Computed properties of La2Pd2ZnSn (Pc)

The starting structure is that of LaNiGa (P2_1/c), with Ga replaced by equal parts of Zn and Sn and Ni replaced by Pd in one ordered arrangement.

How was it computed?
PBEsol: plane-wave DFT (our DFT code), gave the structure
PET-OMAD-S: machine-learned potential, relaxed for itself
r2SCAN: meta-GGA DFT (our DFT code), relaxed for itself

Computing times, on virtual CPUs of a shared Intel Xeon (Granite Rapids) server
Method | k-points | One run
PBEsol (our DFT code) | 6×5×4 | 2.8 min on 2 CPUs
r2SCAN (our DFT code) | 6×5×4 | 3.3 min on 2 CPUs
PET-OMAD-S | n/a | under 1 s on 1 CPU
One run is the wall time to compute the 12-atom cell from scratch, at fixed geometry with those k-points, plus any analysis of its bands, orbitals and charges, which differs between methods.

The density of states is a broadened average over interpolated bands, and can be 20% or more from the value at the Fermi level itself. The k-mesh alone can make changes of about 3% in the density of states, so its trend here is hardly resolved.

Where are the atoms?
The crystal is monoclinic (Pc). Its primitive cell in fractional coordinates:
a, b, c = 5.947, 5.868, 8.601 Å; α, β, γ = 90°, 114.27°, 90°
Zn 0.29 0.6068 0.4705
Zn 0.29 0.3932 0.9705
Pd 0.893 0.8368 0.2968
Pd 0.12 0.3836 0.1994
Pd 0.12 0.6164 0.6994
Pd 0.893 0.1632 0.7968
Sn 0.7061 0.1128 0.0337
Sn 0.7061 0.8872 0.5337
La 0.7214 0.6093 0.8704
La 0.2695 0.0962 0.6292
La 0.2695 0.9038 0.1292
La 0.7214 0.3907 0.3704

What does the calculation predict?
Property | PBEsol | PET-OMAD-S | r2SCAN
Formation energy (eV/atom) | −0.718 | −0.793 | −0.779
Volume per atom (Å³) | 22.80 | 23.02 | 23.88
Bulk modulus (GPa) | n/a | 67 | n/a
Density of states within 0.4 eV of E_F (states/eV per atom) | 0.70 | n/a | 0.62

It has no band gap in PBEsol. PBEsol in the program GPAW has no result, as it didn't converge within the allowed steps. PBE in the program GPAW has no result, as it didn't converge within the allowed steps.

What is known of its stability?
At 0 K, PBEsol finds no imaginary vibration at the zone centre.